Crystal record: Ce2Co2TiGeH2 (P4mm)

Ce2Co2TiGeH2 was built from CeCoGeH (P4/nmm) by making a 1 + 1 superlattice of Ge and Si (100) planes, then replacing Si by Ti.

GPAW relaxed the cell in PBEsol, with GPAW's PBE PAW data sets, plane waves to 650 eV, Gaussian smearing of 0.1 eV. A copy was also relaxed with the machine-learned potential SevenNet-l3i5.

Computing times, on virtual CPUs of a shared Intel Xeon server
Method | k-points | One run
PBEsol (GPAW) | 9×9×5 | 4.5 min on 8 CPUs
RPA@r2SCAN (VASP) | n/a | not given
SevenNet-l3i5 | n/a | under 1 s on 1 CPU
One run is the wall time to compute the 8-atom cell from scratch, at fixed geometry with those k-points, plus any analysis of its bands, orbitals and charges, which differs between methods. The RPA's time for a cell covers about twenty starts of its program, on the primitive cell and several k-meshes, which count as one run.

The density of states is a broadened average over interpolated bands, and can be 20% or more from the value at the Fermi level itself. The spins were started parallel, and another order may lie lower.

Property | Method and value
Formation energy (eV/atom) | PBEsol gives −0.397, SevenNet-l3i5 gives −0.413
Spin moment per atom (μB) | PBEsol gives 0.06
Volume per atom (Å³) | PBEsol gives 14.41, SevenNet-l3i5 gives 14.96
Bulk modulus (GPa) | SevenNet-l3i5 gives 78
Density of states at E_F (states/eV per atom) | PBEsol gives 1.48

It has no band gap in PBEsol, and the states at the Fermi level are mainly Ce f. The hybrid HSE06 in the program VASP has no result, as it failed a test of convergence.

At 0 K, SevenNet-l3i5 finds no imaginary vibration in a supercell of 32 atoms. The RPA's numerical error is about 5 meV per atom in a crystal with a clear gap and 15 in one without, or at times three times that, so it doesn't resolve smaller differences. Its formation energies count from magnetic elements whose own energies can be 0.1 to 0.2 eV per atom off. In RPA@r2SCAN (VASP), at the PBEsol geometry and so with some strain energy, this crystal's formation energy from the elements is −0.327 eV/atom.

data_Ce2Co2TiGeH2
_symmetry_space_group_name_H-M 'P4mm'
_symmetry_Int_Tables_number 99
_cell_length_a 4.013
_cell_length_b 4.013
_cell_length_c 7.155
_cell_angle_alpha 90
_cell_angle_beta 90
_cell_angle_gamma 90
loop_
_atom_site_label
_atom_site_fract_x
_atom_site_fract_y
_atom_site_fract_z
H1 0 0.5 0.5053
Co1 0 0.5 0.9989
Ti1 0 0 0.8294
Ge1 0.5 0.5 0.1786
Ce1 0 0 0.3266
Ce2 0.5 0.5 0.657